Crystal record: Al2B4As5P (Cm)

This crystal was built from AlB2As3 (P3m1; itself made from BAs by substitution) by replacing 16.7% of the As by P in an ordered pattern.

Structure relaxed by HSE06 in our DFT code. Relaxed separately: r2SCAN (our DFT code) and the machine-learned potential PET-OMat-S.

Computing times, on virtual CPUs of a shared AMD EPYC server
Method | k-points | One run
HSE06 (our DFT code) | 9×9×9 | 2.2 min on 16 CPUs
r2SCAN (our DFT code) | 9×9×9 | 3.4 min on 2 CPUs
MS-PBEl (VASP) | 9×9×9 | not given
r2SCAN+rVV10 (our DFT code) | 9×9×9 | 88 s on 4 CPUs
HISS (our DFT code) | 5×5×5 | 87 s on 4 CPUs
PET-OMat-S | n/a | under 1 s on 1 CPU
One run is the wall time to compute the 12-atom cell from scratch, at fixed geometry with those k-points, plus any analysis of its bands, orbitals and charges, which differs between methods.

The formation energy's elemental references include orthorhombic P.

The crystal is monoclinic (Cm). Its primitive cell in POSCAR format:
Al2B4As5P
1.0
-3.534 0 0
0 6.1225 -0.0008
1.767 -3.06 -8.9289
B Al P As
4 2 1 5
Direct
0.6163 0.6157 0.2327
0.112 0.1128 0.224
0.9667 0.2898 0.9334
0.467 0.8102 0.9339
0.289 0.9573 0.5779
0.7907 0.4557 0.5814
0.0017 0.0035 0.0033
0.5015 0.4998 0.003
0.1517 0.82 0.3035
0.6518 0.3171 0.3037
0.851 0.1818 0.702
0.3507 0.6864 0.7013

At 0 K, PET-OMat-S finds no imaginary vibration in a supercell of 48 atoms. Its HSE06 energy of mixing from AlB2As3 and AlB2P3 in the P3m1 structure is +14 meV/atom.

Method | Band gap (eV) | Formation energy (eV/atom) | Volume per atom (Å³) | Bulk modulus (GPa)
HSE06 | 0.70 | −0.089 | 16.10 | n/a
r2SCAN | 0.43 | −0.091 | 16.23 | n/a
PET-OMat-S | n/a | 0.003 | 16.48 | 96

In HSE06 the gap is indirect. LDA in the program VASP disagrees on the band gap, giving 0.00 eV. PBEsol in our DFT code disagrees on the band gap, giving 0.00 eV.